Relaxed structures: HfNCl

The amount of O in strained HfNCl was varied, by putting it in place of one Cl atom in cells of 24 and 12 atoms. In each cell the atoms and the lattice normal to the strained plane relaxed.

O substituting for Cl in HfNCl (R-3m), under +1.6% of biaxial strain in the (0001) plane (on the ordered crystal's own axes), 12.5% O, spin-polarized, relaxed in PBE+D3(BJ):
{"group": "R3m", "cell": {"a": 7.262, "c": 27.331}, "sites": [["Cl", "3a", 0, 0, 0.8879], ["Cl", "9b", 0.0007, 0.5004, 0.1153], ["Cl", "9b", 0.1667, 0.3334, 0.2221], ["Hf", "3a", 0, 0, 0.3862], ["Hf", "3a", 0, 0, 0.6247], ["Hf", "9b", 0.0008, 0.5004, 0.6197], ["Hf", "9b", 0.1749, 0.3497, 0.7155], ["N", "3a", 0, 0, 0.2991], ["N", "3a", 0, 0, 0.7005], ["N", "9b", 0.1693, 0.3386, 0.6372], ["N", "9b", 0.1767, 0.3535, 0.0306], ["O", "3a", 0, 0, 0.0804]]}

O substituting for Cl in HfNCl (R-3m), under +1.6% of biaxial strain in the (0001) plane (on the ordered crystal's own axes), 25% O, spin-polarized, relaxed in PBE+D3(BJ):
12
Lattice="1.8156 -3.1447 0 -3.6311 0 0 0 2.0964 -17.1898" pbc="T T T"
Cl 0 0 -16.167
Hf -1.816 -1.048 -14.377
N -1.816 1.048 -13.955
N -1.816 -1.048 -12.243
Hf -1.816 1.048 -11.812
Cl 0 0 -10.036
Cl -1.816 -1.048 -7.057
Hf 0 -2.096 -5.256
N 0 0 -4.848
N 0 -2.096 -3.211
Hf 0 0 -2.504
O -1.816 -1.048 -1.673
